Crystal record: CaInAlGe2 (P3m1)

CaInAlGe2 was built from SrInAlGe2 (P3m1) by replacing Sr by Ca.

Structure relaxed by PBEsol in our DFT code. Relaxed separately: the machine-learned potential PET-OMAD-S.

Computing times, on virtual CPUs of a shared AMD EPYC server
Method | k-points | One run
PBEsol (our DFT code) | 10×10×5 | 30 s on 1 CPU
r2SCAN (our DFT code) | 10×10×5 | 51 s on 1 CPU
MS0 (VASP) | 10×10×5 | not given
HSE06 (our DFT code) | 8×8×4 | 84 s on 2 CPUs
HSE12s+SOC (our DFT code) | 8×8×4 | 3.4 min on 8 CPUs
PET-OMAD-S | n/a | under 1 s on 1 CPU
One run is the wall time to compute the 5-atom cell from scratch, at fixed geometry with those k-points, plus any analysis of its bands, orbitals and charges, which differs between methods.

The plasma energy is the unscreened one, from the bands' slopes on the Fermi surface, which was sampled on a fine grid of its own, and not on the k-mesh. It is not the plasmon's energy, which is shifted by transitions between bands. Among metals that have been measured, Drude fits to optical data mostly come within 10% of such values for simple and noble metals. They are up to about 40% lower for transition metals and their compounds, and lower still for strongly correlated ones. The mean over directions is a root mean square. The resistivity is only the part that phonons cause in a perfect, ordered crystal, by the Boltzmann equation with harmonic phonons and no thermal expansion. In tests, half of 74 compounds measured 1.1 to 2 times r2SCAN's value, or 1.2 to 2.1 times PBEsol's, in part from their defects. A quarter measured more, carbides often several times as much, and a few about a third less than was computed. The mean over directions is the inverse of the mean conductivity, and is near a polycrystal's value.

{"space_group": "P3m1 (No. 156)", "abc_angstrom": [4.304, 4.304, 7.118], "angles": [90, 90, 120], "sites": [["Al", "1c", 0.6667, 0.3333, 0.6413], ["Ge", "1b", 0.3333, 0.6667, 0.7565], ["Ge", "1c", 0.6667, 0.3333, 0.2453], ["Ca", "1a", 0, 0, 0.9998], ["In", "1b", 0.3333, 0.6667, 0.3692]]}

At 0 K, PBEsol finds no imaginary vibration in a supercell of 160 atoms.

Formation energy (eV/atom): PBEsol gives −0.323, PET-OMAD-S gives −0.320
Volume per atom (Å³): PBEsol gives 22.84, PET-OMAD-S gives 22.84
Resistivity from phonons at 300 K (mean over directions), in μΩ cm: PBEsol gives 48.0
Drude plasma energy (mean over directions), in eV: PBEsol gives 2.31

It has no band gap in PBEsol. It has none in HSE06 or HSE12s+SOC either.